Relaxed structures: Ca6RhPt

One point defect at a time was put into Ca6RhPt: Rh vacancy; Pt-on-Rh antisite; Pt vacancy. The perfect cell has 32 atoms. Its lattice was held, and the atoms relaxed.

Ca6RhPt (P-31c), relaxed in r2SCAN:
{"group": "P-31c", "cell": {"a": 6.846, "c": 13.359}, "sites": [["Ca", "12i", 0.0059, 0.3314, 0.6228], ["Pt", "2d", "1/3", "2/3", 0.75], ["Rh", "2b", 0, 0, 0]]}

Ca6RhPt (P-31c), relaxed in PBEsol:
{"group": "P-31c", "cell": {"a": 6.753, "c": 13.209}, "sites": [["Ca", "12i", 0.0031, 0.3309, 0.1229], ["Pt", "2c", "1/3", "2/3", 0.25], ["Rh", "2b", 0, 0, 0]]}

A neutral Rh vacancy in Ca6RhPt (P-31c), 32-atom cell, relaxed in r2SCAN:
{"group": "P-3", "cell": {"a": 6.846, "c": 26.718}, "sites": [["Ca", "6g", 0.0044, 0.3386, 0.0624], ["Ca", "6g", 0.0052, 0.6756, 0.1879], ["Ca", "6g", 0.006, 0.3313, 0.5615], ["Ca", "6g", 0.0061, 0.6743, 0.6888], ["Pt", "2d", "1/3", "2/3", 0.1243], ["Pt", "2d", "1/3", "2/3", 0.6251], ["Rh", "1b", 0, 0, 0.5], ["Rh", "2c", 0, 0, 0.25]]}

A neutral Rh vacancy in Ca6RhPt (P-31c), 32-atom cell, relaxed in PBEsol:
{"group": "P-3", "cell": {"a": 6.753, "c": 26.418}, "sites": [["Ca", "6g", 0.0021, 0.3362, 0.0621], ["Ca", "6g", 0.0026, 0.6729, 0.1876], ["Ca", "6g", 0.0033, 0.3311, 0.5616], ["Ca", "6g", 0.0033, 0.672, 0.689], ["Pt", "2d", "1/3", "2/3", 0.1236], ["Pt", "2d", "1/3", "2/3", 0.6252], ["Rh", "1b", 0, 0, 0.5], ["Rh", "2c", 0, 0, 0.2496]]}

A neutral Pt-on-Rh antisite in Ca6RhPt (P-31c), 32-atom cell, relaxed in r2SCAN:
{"group": "P-3", "cell": {"a": 6.846, "c": 26.718}, "sites": [["Ca", "6g", 0.005, 0.3351, 0.0627], ["Ca", "6g", 0.0055, 0.3313, 0.5612], ["Ca", "6g", 0.0056, 0.6745, 0.1895], ["Ca", "6g", 0.0059, 0.6742, 0.688], ["Pt", "1a", 0, 0, 0], ["Pt", "2d", "1/3", "2/3", 0.1258], ["Pt", "2d", "1/3", "2/3", 0.6245], ["Rh", "1b", 0, 0, 0.5], ["Rh", "2c", 0, 0, 0.2508]]}

A neutral Pt-on-Rh antisite in Ca6RhPt (P-31c), 32-atom cell, relaxed in PBEsol:
{"group": "P-3", "cell": {"a": 6.753, "c": 26.418}, "sites": [["Ca", "6g", 0.0024, 0.335, 0.0627], ["Ca", "6g", 0.0026, 0.3309, 0.5612], ["Ca", "6g", 0.0029, 0.6721, 0.1896], ["Ca", "6g", 0.0029, 0.6717, 0.6879], ["Pt", "1a", 0, 0, 0], ["Pt", "2d", "1/3", "2/3", 0.126], ["Pt", "2d", "1/3", "2/3", 0.6245], ["Rh", "1b", 0, 0, 0.5], ["Rh", "2c", 0, 0, 0.2509]]}

A neutral Pt vacancy in Ca6RhPt (P-31c), 32-atom cell, relaxed in r2SCAN:
{"group": "P312", "cell": {"a": 6.846, "c": 26.718}, "sites": [["Ca", "6l", 0.0009, 0.328, 0.9368], ["Ca", "6l", 0.0068, 0.3317, 0.4361], ["Ca", "6l", 0.3313, 0.0065, 0.6873], ["Ca", "6l", 0.3316, 0.0052, 0.185], ["Pt", "1d", "1/3", "2/3", 0.5], ["Pt", "2i", "2/3", "1/3", 0.2488], ["Rh", "2g", 0, 0, 0.1225], ["Rh", "2g", 0, 0, 0.3744]]}

A neutral Pt vacancy in Ca6RhPt (P-31c), 32-atom cell, relaxed in PBEsol:
{"group": "P312", "cell": {"a": 6.753, "c": 26.418}, "sites": [["Ca", "6l", 0.0005, 0.3301, 0.9373], ["Ca", "6l", 0.0042, 0.3313, 0.436], ["Ca", "6l", 0.3308, 0.0028, 0.1845], ["Ca", "6l", 0.331, 0.0039, 0.6877], ["Pt", "1d", "1/3", "2/3", 0.5], ["Pt", "2i", "2/3", "1/3", 0.2483], ["Rh", "2g", 0, 0, 0.1214], ["Rh", "2g", 0, 0, 0.3742]]}
